Crystal record: EuFe4Ga4Al4 (I4/mmm)

The starting structure is that of YFe4Al8 (I4/mmm), with Y replaced by Eu, and the Al on one of its sites replaced by Ga.

Method
VASP relaxed the atoms and the lattice in PBE+U, with PBE PAW potentials (Al, Fe_pv, Ga_d, Eu), a 520 eV cutoff, Gaussian smearing of 0.1 eV, U = 6 eV on Eu f and 6×6×6 k-points along the computed cell's own vectors. The spins are collinear and spin–orbit coupling is left out, so no moment has an orbital part. An atom's moment is the part within a sphere round it, so the atoms' moments needn't add up to the cell's. In a test, such moments on V to Ni lay typically 0.2 to 0.4 μB from measured ordered moments. In a test, a search of spin orders like the one below ended with antiparallel spins for three in four known antiferromagnets, and with parallel ones for seven in eight ferromagnets.

Computing times, on virtual CPUs of a shared Intel Xeon server
Method | k-points | Work | Runs | Total CPU time
PBE+U (VASP) | 6×6×6 | 1 cell of 13 atoms, relaxed | 5 | 14 h
A total includes any relaxation, mostly from another method's geometry, and further runs for band edges, spin states, other properties or references, whose cells and meshes can differ.

The PBE+U formation energy is against the pure elements, each relaxed by the same method, and has no fitted corrections. In a test on known compounds, such values lay typically 0.05 eV per atom from measured enthalpies, and over 0.18 in one case of ten. It doesn't show whether the crystal is stable against other compounds.

Structure
The crystal is tetragonal, I4/mmm (No. 139), with a = 8.846 Å, c = 5.014 Å. These and the sites are of the conventional cell, and the computed one has 13 atoms.

Element | Site | Position | Spin moment in PBE+U (μB)
Al | 8i | 0, 0.3420, 0 | 0.02
Fe | 8f | 1/4, 1/4, 1/4 | −1.70
Ga | 8j | 0, 0.2295, 1/2 | 0.04
Eu | 2a | 0, 0, 0 | 6.70

Results
Net spin moment of the 13-atom cell: PBE+U gives 0.72 μB
Formation energy: PBE+U gives −0.284 eV/atom
Volume: PBE+U gives 15.09 Å³ per atom

In PBE+U the state given has antiparallel spins that don't cancel, and no gap or one of under 0.1 eV. Its spins started with sizes of 3 μB on Fe and 7 μB on Eu. The crystal was first relaxed from a start with the spin of Eu opposed to those of the 3d metals, and two other patterns of signs were then tried at that geometry. The first state is the one given. The nearest other had parallel spins, with a net moment of 13.29 μB for this cell, and lay 5 meV per atom of Eu or Fe above it. So small a difference leaves the true order open. The relaxation kept the symmetry of the atoms and their starting spins. Any distortions of under 0.02 Å were then averaged out.